Relaxed structures: MgCu2O3

The amount of Bi in MgCu2O3 was varied, by putting it in place of one Cu atom in cells of 48, 24 and 12 atoms. In each cell the atoms and the lattice relaxed.

MgCu2O3 (Pmmn), relaxed in optB88-vdW (VASP):
{"group": "Pmmn", "origin": 2, "cell": {"a": 4.059, "b": 9.425, "c": 3.2}, "sites": [["Cu", "4e", 0.25, 0.5867, 0.8375], ["Mg", "2a", 0.25, 0.25, 0.6178], ["O", "2b", 0.25, 0.75, 0.4816], ["O", "4e", 0.25, 0.0978, 0.1114]]}

Bi substituting for Cu in MgCu2O3 (Pmmn), 6.25% Bi, relaxed in r2SCAN (our DFT code):
48
Lattice="-4.0882 -0.1244 -6.3845 4.0882 -0.1244 -6.3845 0 -9.4558 -0.1815" pbc="T T T"
Cu 0 -3.316 -12.253
Bi 0 -6.583 -12.222
Mg 0 -0.334 -11.574
O 0 -4.661 -10.962
O 0 -8.061 -10.231
O 0 -1.571 -9.928
O -1.986 -6.334 -9.378
O 1.986 -6.334 -9.378
Cu 0 -6.407 -9.151
O -2.134 -3.425 -9.222
O 2.134 -3.425 -9.222
Cu 0 -3.314 -9.131
Mg 0 -0.198 -8.359
O -2.022 -0.203 -8.094
O 2.022 -0.203 -8.094
O 0 -4.874 -8.026
Mg -2.002 -4.857 -7.728
Mg 2.002 -4.857 -7.728
Cu -1.996 -8.134 -7.132
Cu 1.996 -8.134 -7.132
O 0 -8.187 -6.978
Cu -2.038 -1.705 -6.927
Cu 2.038 -1.705 -6.927
O 0 -1.595 -6.747
O -1.896 -6.356 -6.25
O 1.896 -6.356 -6.25
O -1.947 -3.442 -6.096
O 1.947 -3.442 -6.096
Cu 0 -6.413 -6.046
Cu 0 -3.367 -5.979
Mg 0 -0.124 -5.167
O -2.043 -9.502 -5.011
O 2.043 -9.502 -5.011
O 0 -4.879 -4.824
Mg -1.982 -4.642 -4.401
Mg 1.982 -4.642 -4.401
Cu -1.998 -7.967 -3.855
Cu 1.998 -7.967 -3.855
O 0 -8.075 -3.728
Cu -2.037 -1.561 -3.675
Cu 2.037 -1.561 -3.675
O 0 -1.514 -3.553
Cu 0 -6.349 -2.845
Cu 0 -3.256 -2.653
Mg 0 -0.089 -1.997
O 0 -4.9 -1.532
O 0 -8.211 -0.611
O 0 -1.466 -0.413

Bi substituting for Cu in MgCu2O3 (Pmmn), 6.25% Bi, relaxed in PBEsol (our DFT code):
48
Lattice="-4.0894 -0.1296 -6.406 4.0894 -0.1296 -6.406 0 -9.4234 -0.1903" pbc="T T T"
Bi 0 -6.575 -12.254
Cu 0 -3.317 -12.292
Mg 0 -0.355 -11.622
O 0 -4.645 -10.996
O 0 -8.008 -10.3
O 0 -1.566 -9.954
O -1.974 -6.322 -9.417
O 1.974 -6.322 -9.417
O -2.148 -3.411 -9.254
O 2.148 -3.411 -9.254
Cu 0 -6.381 -9.197
Cu 0 -3.303 -9.17
Mg 0 -0.207 -8.38
O 0 -4.857 -8.075
O -2.024 -0.212 -8.1
O 2.024 -0.212 -8.1
Mg -2.004 -4.846 -7.755
Mg 2.004 -4.846 -7.755
Cu -2.006 -8.109 -7.171
Cu 2.006 -8.109 -7.171
O 0 -8.161 -7.008
Cu -2.041 -1.715 -6.951
Cu 2.041 -1.715 -6.951
O 0 -1.602 -6.765
O -1.894 -6.358 -6.285
O 1.894 -6.358 -6.285
Cu 0 -6.411 -6.072
O -1.941 -3.442 -6.124
O 1.941 -3.442 -6.124
Cu 0 -3.372 -6.01
Mg 0 -0.132 -5.19
O -2.044 -9.463 -5.009
O 2.044 -9.463 -5.009
O 0 -4.886 -4.873
Mg -1.977 -4.621 -4.412
Mg 1.977 -4.621 -4.412
Cu -1.997 -7.928 -3.878
Cu 1.997 -7.928 -3.878
O 0 -8.044 -3.738
Cu -2.042 -1.555 -3.685
Cu 2.042 -1.555 -3.685
O 0 -1.522 -3.563
Cu 0 -6.342 -2.846
Cu 0 -3.247 -2.663
Mg 0 -0.095 -2.01
O 0 -4.883 -1.58
O 0 -8.188 -0.617
O 0 -1.472 -0.419

Bi substituting for Cu in MgCu2O3 (Pmmn), 6.25% Bi, relaxed in HSE06 (our DFT code):
48
Lattice="-4.1368 -0.0677 -6.4598 4.1368 -0.0677 -6.4598 0 -9.4598 -0.0995" pbc="T T T"
Bi 0 -6.421 -12.498
Cu 0 -3.155 -12.272
Mg 0 -0.183 -11.645
O 0 -4.613 -11.115
O 0 -7.676 -10.61
O 0 -1.404 -9.962
O -1.879 -6.206 -9.478
O 1.879 -6.206 -9.478
Cu 0 -6.213 -9.361
O -2.278 -3.344 -9.34
O 2.278 -3.344 -9.34
Cu 0 -3.178 -9.245
Mg 0 -0.284 -8.251
O 0 -4.791 -8.158
O -2.037 -0.2 -8.104
O 2.037 -0.2 -8.104
Mg -2.005 -4.78 -7.844
Mg 2.005 -4.78 -7.844
Cu -2.009 -8.124 -7.084
Cu 2.009 -8.124 -7.084
O 0 -8.186 -6.928
Cu -2.093 -1.678 -6.908
Cu 2.093 -1.678 -6.908
O 0 -1.609 -6.71
O -1.926 -6.302 -6.293
O 1.926 -6.302 -6.293
Cu 0 -6.403 -6.107
O -1.855 -3.427 -6.149
O 1.855 -3.427 -6.149
Cu 0 -3.374 -6.032
Mg 0 -0.098 -5.13
O -2.06 -9.464 -4.918
O 2.06 -9.464 -4.918
O 0 -4.865 -4.925
Mg -2.01 -4.625 -4.463
Mg 2.01 -4.625 -4.463
Cu -2.008 -7.875 -3.863
Cu 2.008 -7.875 -3.863
O 0 -8.091 -3.621
Cu -2.078 -1.504 -3.645
Cu 2.078 -1.504 -3.645
O 0 -1.521 -3.534
Cu 0 -6.373 -2.811
Cu 0 -3.243 -2.726
Mg 0 -0.094 -1.944
O 0 -4.806 -1.68
O 0 -8.252 -0.482
O 0 -1.47 -0.333

Bi substituting for Cu in MgCu2O3 (Pmmn), 12.5% Bi, relaxed in r2SCAN (our DFT code):
24
Lattice="-4.0327 -0.1619 -3.252 4.0327 -0.1619 -3.252 0 -9.8 -0.4743" pbc="T T T"
Bi 0 -6.918 -6.157
Cu 0 -3.464 -5.969
Mg 0 -0.403 -5.332
O 0 -4.868 -4.742
Mg -2.022 -4.828 -4.469
Mg 2.022 -4.828 -4.469
Cu -1.97 -8.512 -4.386
Cu 1.97 -8.512 -4.386
O 0 -8.705 -4.333
Cu -2.01 -1.752 -3.772
Cu 2.01 -1.752 -3.772
O -1.856 -6.705 -3.64
O 1.856 -6.705 -3.64
O 0 -1.7 -3.627
Cu 0 -6.467 -3.115
O -2.033 -3.508 -2.895
O 2.033 -3.508 -2.895
Cu 0 -3.432 -2.74
Mg 0 -0.152 -2.092
O -2.009 -0.132 -1.754
O 2.009 -0.132 -1.754
O 0 -4.982 -1.492
O 0 -8.436 -0.96
O 0 -1.486 -0.402

Bi substituting for Cu in MgCu2O3 (Pmmn), 12.5% Bi, relaxed in PBEsol (our DFT code):
24
Lattice="-4.0245 -0.1613 -3.2515 4.0245 -0.1613 -3.2515 0 -9.7812 -0.4734" pbc="T T T"
Bi 0 -6.927 -6.082
Cu 0 -3.453 -5.989
Mg 0 -0.408 -5.346
O 0 -4.877 -4.797
Mg -2.021 -4.824 -4.471
Mg 2.021 -4.824 -4.471
Cu -1.981 -8.484 -4.378
Cu 1.981 -8.484 -4.378
O 0 -8.675 -4.343
Cu -2.008 -1.75 -3.785
Cu 2.008 -1.75 -3.785
O -1.844 -6.696 -3.611
O 1.844 -6.696 -3.611
O 0 -1.703 -3.626
Cu 0 -6.448 -3.056
O -2.011 -3.489 -2.904
O 2.011 -3.489 -2.904
Cu 0 -3.423 -2.739
Mg 0 -0.147 -2.104
O -2.004 -0.121 -1.738
O 2.004 -0.121 -1.738
O 0 -4.975 -1.541
O 0 -8.429 -0.961
O 0 -1.489 -0.415

Bi substituting for Cu in MgCu2O3 (Pmmn), 12.5% Bi, relaxed in HSE06 (our DFT code):
24
Lattice="-4.0437 -0.1692 -3.2814 4.0437 -0.1692 -3.2814 0 -9.8165 -0.4997" pbc="T T T"
Bi 0 -6.924 -6.339
Cu 0 -3.517 -6.06
Mg 0 -0.408 -5.364
O 0 -4.856 -4.813
Cu -1.949 -8.535 -4.459
Cu 1.949 -8.535 -4.459
Mg -2.018 -4.84 -4.519
Mg 2.018 -4.84 -4.519
O 0 -8.739 -4.397
O -1.875 -6.737 -3.752
O 1.875 -6.737 -3.752
Cu -1.999 -1.768 -3.776
Cu 1.999 -1.768 -3.776
O 0 -1.704 -3.65
Cu 0 -6.482 -3.215
O -2.142 -3.513 -2.923
O 2.142 -3.513 -2.923
Cu 0 -3.427 -2.734
Mg 0 -0.151 -2.082
O -2.02 -0.149 -1.722
O 2.02 -0.149 -1.722
O 0 -4.969 -1.45
O 0 -8.458 -0.959
O 0 -1.504 -0.388

Bi substituting for Cu in MgCu2O3 (Pmmn), 25% Bi, relaxed in r2SCAN (our DFT code):
12
Lattice="0 0.3073 3.4354 4.0665 0 0 0 9.9631 0.9039" pbc="T T T"
Bi 0 3.29 0.81
O 2.033 6.567 1.143
Cu 0 6.671 1.269
Mg 0 9.807 2.057
O 2.033 10.053 2.429
Cu 2.033 1.605 2.795
O 0 5.452 2.895
Mg 2.033 5.685 2.928
O 0 1.702 3.169
O 2.033 3.632 3.262
Cu 2.033 8.654 3.736
O 0 8.775 3.882

Bi substituting for Cu in MgCu2O3 (Pmmn), 25% Bi, relaxed in PBEsol (our DFT code):
12
Lattice="0 0.2941 3.4185 4.0754 0 0 0 9.8878 0.8679" pbc="T T T"
Bi 0 3.264 0.857
O 2.038 6.526 1.111
Cu 0 6.619 1.249
Mg 0 9.733 2.019
O 2.038 9.986 2.407
Cu 2.038 1.623 2.74
O 0 5.375 2.818
Mg 2.038 5.627 2.889
O 0 1.682 3.123
O 2.038 3.574 3.266
Cu 2.038 8.581 3.692
O 0 8.684 3.836

Bi substituting for Cu in MgCu2O3 (Pmmn), 25% Bi, relaxed in optB88-vdW (VASP):
12
Lattice="0 0.2882 3.4177 4.1193 0 0 0 10.012 0.8396" pbc="T T T"
Bi 0 3.315 0.875
O 2.06 6.584 1.089
Cu 0 6.728 1.239
Mg 0 9.864 1.988
O 2.06 10.101 2.338
Cu 2.06 1.619 2.767
O 0 5.415 2.783
Mg 2.06 5.674 2.87
O 0 1.69 3.121
O 2.06 3.635 3.279
Cu 2.06 8.673 3.651
O 0 8.804 3.802

Bi substituting for Cu in MgCu2O3 (Pmmn), 25% Bi, relaxed in HSE06 (our DFT code):
12
Lattice="0 0.3718 3.4676 3.9905 0 0 0 10.2864 1.0707" pbc="T T T"
Bi 0 3.371 0.814
O 1.995 6.841 1.292
Cu 0 6.873 1.368
Mg 0 10.102 2.149
O 1.995 10.28 2.517
Cu 1.995 1.53 2.932
O 0 5.815 3.102
Mg 1.995 5.952 3.1
O 0 1.845 3.299
O 1.995 3.949 3.328
Cu 1.995 8.962 3.868
O 0 9.088 3.999
